Relaxed structures: PtCdSi

In PtCdSi, every Cd atom was replaced by Li, Zn, Hg or Pb. Each began in the structure of PtCdSi, and the atoms and the lattice relaxed within its symmetry.

PtCdSi (F-43m), unstable to distortion according to a learned potential, relaxed in PBEsol (VASP):
{"group": "F-43m", "cell": {"a": 6.06}, "sites": [["Cd", "4d", 0.25, 0.25, 0.75], ["Pt", "4a", 0, 0, 0], ["Si", "4c", 0.25, 0.25, 0.25]]}

PtHgSi (F-43m), unstable to distortion according to a learned potential, relaxed in PBEsol (VASP):
{"group": "F-43m", "cell": {"a": 6.128}, "sites": [["Hg", "4d", 0.25, 0.25, 0.75], ["Pt", "4a", 0, 0, 0], ["Si", "4c", 0.25, 0.25, 0.25]]}

PtPbSi (F-43m), unstable to distortion according to a learned potential, relaxed in PBEsol (VASP):
{"group": "F-43m", "cell": {"a": 6.295}, "sites": [["Pb", "4d", 0.25, 0.25, 0.75], ["Pt", "4a", 0, 0, 0], ["Si", "4c", 0.25, 0.25, 0.25]]}

PtZnSi (F-43m), held on the lattice of PtCdSi, relaxed in r2SCAN (VASP):
{"group": "F-43m", "cell": {"a": 6.095}, "sites": [["Pt", "4a", 0, 0, 0], ["Si", "4c", 0.25, 0.25, 0.25], ["Zn", "4d", 0.25, 0.25, 0.75]]}

PtZnSi (F-43m), held on the lattice of PtCdSi, relaxed in PBEsol (VASP):
{"group": "F-43m", "cell": {"a": 6.06}, "sites": [["Pt", "4a", 0, 0, 0], ["Si", "4c", 0.25, 0.25, 0.25], ["Zn", "4d", 0.25, 0.25, 0.75]]}
